Relaxed structures: Cu2GaAlO4

Hydrostatic pressure was applied to Cu2GaAlO4. The atoms and the lattice relaxed at each pressure.

Cu2GaAlO4 (P-3m1), relaxed in r2SCAN (VASP):
{"group": "P-3m1", "cell": {"a": 2.908, "c": 11.403}, "sites": [["Al", "1b", 0, 0, 0.5], ["Cu", "2d", "1/3", "2/3", 0.2538], ["Ga", "1a", 0, 0, 0], ["O", "2d", "1/3", "2/3", 0.0908], ["O", "2d", "1/3", "2/3", 0.4171]]}

Cu2GaAlO4 (P-3m1), at 4 GPa, relaxed in r2SCAN (VASP):
{"group": "P-3m1", "cell": {"a": 2.881, "c": 11.364}, "sites": [["Al", "1b", 0, 0, 0.5], ["Cu", "2d", "1/3", "2/3", 0.2539], ["Ga", "1a", 0, 0, 0], ["O", "2d", "1/3", "2/3", 0.0912], ["O", "2d", "1/3", "2/3", 0.4169]]}

Cu2GaAlO4 (P-3m1), at 4 GPa, relaxed in PBEsol (VASP):
{"group": "P-3m1", "cell": {"a": 2.883, "c": 11.331}, "sites": [["Al", "1b", 0, 0, 0.5], ["Cu", "2d", "1/3", "2/3", 0.2537], ["Ga", "1a", 0, 0, 0], ["O", "2d", "1/3", "2/3", 0.0916], ["O", "2d", "1/3", "2/3", 0.4163]]}

Cu2GaAlO4 (P-3m1), at 8 GPa, relaxed in r2SCAN (VASP):
{"group": "P-3m1", "cell": {"a": 2.856, "c": 11.329}, "sites": [["Al", "1b", 0, 0, 0.5], ["Cu", "2d", "1/3", "2/3", 0.254], ["Ga", "1a", 0, 0, 0], ["O", "2d", "1/3", "2/3", 0.0917], ["O", "2d", "1/3", "2/3", 0.4167]]}

Cu2GaAlO4 (P-3m1), at 8 GPa, relaxed in PBEsol (VASP):
{"group": "P-3m1", "cell": {"a": 2.857, "c": 11.297}, "sites": [["Al", "1b", 0, 0, 0.5], ["Cu", "2d", "1/3", "2/3", 0.2538], ["Ga", "1a", 0, 0, 0], ["O", "2d", "1/3", "2/3", 0.092], ["O", "2d", "1/3", "2/3", 0.4161]]}

Cu2GaAlO4 (P-3m1), at 12 GPa, relaxed in r2SCAN (VASP):
{"group": "P-3m1", "cell": {"a": 2.833, "c": 11.296}, "sites": [["Al", "1b", 0, 0, 0.5], ["Cu", "2d", "1/3", "2/3", 0.2541], ["Ga", "1a", 0, 0, 0], ["O", "2d", "1/3", "2/3", 0.0921], ["O", "2d", "1/3", "2/3", 0.4165]]}

Cu2GaAlO4 (P-3m1), at 12 GPa, relaxed in PBEsol (VASP):
{"group": "P-3m1", "cell": {"a": 2.833, "c": 11.267}, "sites": [["Al", "1b", 0, 0, 0.5], ["Cu", "2d", "1/3", "2/3", 0.2539], ["Ga", "1a", 0, 0, 0], ["O", "2d", "1/3", "2/3", 0.0924], ["O", "2d", "1/3", "2/3", 0.4158]]}
